Computed properties of Sc2Ti2Cu8In3Ga (I4/mmm)

Sc2Ti2Cu8In3Ga was modelled from ScTiCu4In2 (P4/mmm) by rearranging the Ti and In atoms into a pattern of space group P4/mmm, then replacing 25% of the In by Ga in an ordered pattern.

We optimised the atoms and lattice with plane-wave PBEsol in GPAW, keeping the symmetry. For comparison we relaxed it with the machine-learned potential PET-OMat-S.

Computing times, on virtual CPUs of a shared Intel Xeon server
Method | k-points | One run
PBEsol (GPAW) | 6×6×6 | 6.3 min on 8 CPUs
PET-OMat-S | n/a | under 1 s on 1 CPU
One run is the wall time to compute the 16-atom cell from scratch, at fixed geometry with those k-points, plus any analysis of its bands, orbitals and charges, which differs between methods.

The density of states is a broadened average over interpolated bands, and can be 20% or more from the value at the Fermi level itself. The spins were started parallel, and another order may lie lower.

data_Sc2Ti2Cu8In3Ga
_symmetry_space_group_name_H-M 'I4/mmm'
_symmetry_Int_Tables_number 139
_cell_length_a 6.385
_cell_length_b 6.385
_cell_length_c 12.101
_cell_angle_alpha 90
_cell_angle_beta 90
_cell_angle_gamma 90
loop_
_atom_site_label
_atom_site_fract_x
_atom_site_fract_y
_atom_site_fract_z
Sc1 0 0.5 0.25
Ga1 0 0 0.5
In1 0 0 0
Cu1 0.2643 0.2643 0.1316
In2 0 0.5 0
Ti1 0 0 0.2454

Property | Method and value
Formation energy (eV/atom) | PBEsol gives −0.111, PET-OMat-S gives −0.090
Spin moment per atom (μB) | PBEsol gives 0.06
Volume per atom (Å³) | PBEsol gives 15.42, PET-OMat-S gives 16.20
Bulk modulus (GPa) | PET-OMat-S gives 85
Density of states within 0.4 eV of E_F (states/eV per atom) | PBEsol gives 0.61

It has no band gap in PBEsol.

At 0 K, PET-OMat-S finds no imaginary vibration in a supercell of 64 atoms. Its PBEsol energy of mixing from ScTiCu4In2 and ScTiCu4Ga2 in the P4/mmm structure is +8 meV/atom.